Computed properties of Mg3CdB8 (P6/mmm)

Mg3CdB8 was built from MgB2 (P6/mmm) by replacing 25% of the Mg by Cd in an ordered pattern.

r2SCAN: meta-GGA DFT (VASP), gave the structure
HSE06: hybrid DFT (VASP), at the r2SCAN geometry
RPA@r2SCAN: random-phase approximation (VASP), at the r2SCAN geometry
SevenNet-0: machine-learned potential, relaxed for itself

Computing times, on virtual CPUs of a shared Intel Xeon server
Method | k-points | One run
r2SCAN (VASP) | 10×7×7 | not given
r2SCAN (GPAW) | 10×7×7 | 2.3 min on 8 CPUs
LAK (VASP) | 10×7×7 | not given
OFR2 (VASP) | 10×7×7 | not given
HSE06 (VASP) | 10×6×6 | not given
RPA@r2SCAN (VASP) | n/a | not given
SevenNet-0 | n/a | under 1 s on 1 CPU
One run is the wall time to compute the 12-atom cell from scratch, at fixed geometry with those k-points, plus any analysis of its bands, orbitals and charges, which differs between methods. HSE06 (VASP) takes its exact exchange from every second k-point along each axis. The RPA's time for a cell covers about twenty starts of its program, on the primitive cell and several k-meshes, which count as one run.

The RPA's numerical error is about 5 meV per atom in a crystal with a clear gap and 15 in one without, or at times three times that, so it doesn't resolve smaller differences. HSE06 tends to make a metal's bands too wide and its moments too large, so a GGA is often nearer to measurement. The density of states is a broadened average over interpolated bands, and can be 20% or more from the value at the Fermi level itself.

The crystal is hexagonal (P6/mmm). Its primitive cell in extended XYZ format, in Å:
12
Lattice="0 0 3.5984 6.1818 0 0 -3.0909 5.3536 0" pbc="T T T"
B 0 1.799 1.799
B -1.533 4.454 1.799
B 3.091 1.785 1.799
B 1.533 4.454 1.799
B 1.558 0.9 1.799
B 0 3.569 1.799
B 4.623 0.9 1.799
B 3.091 3.554 1.799
Cd 0 0 0
Mg -1.545 2.677 0
Mg 3.091 0 0
Mg 1.545 2.677 0

Formation energy (eV/atom): r2SCAN gives −0.002, RPA@r2SCAN gives −0.007, SevenNet-0 gives −0.016
Volume per atom (Å³): r2SCAN gives 9.92, SevenNet-0 gives 10.05
Bulk modulus (GPa): SevenNet-0 gives 154
Density of states within 0.4 eV of E_F (states/eV per atom): r2SCAN gives 0.20, HSE06 gives 0.16

It has no band gap in r2SCAN, and the states at the Fermi level are mainly B p. It has none in HSE06 either.

At 0 K, SevenNet-0 finds it unstable, with imaginary vibration at the zone centre (down to 77i cm⁻¹). Its r2SCAN energy of mixing from MgB2 and CdB2 in the P6/mmm structure is +12 meV/atom. In RPA@r2SCAN (VASP), at the r2SCAN geometry, this crystal's energy of mixing from MgB2 and CdB2 in the P6/mmm structure is 8.9 meV/atom.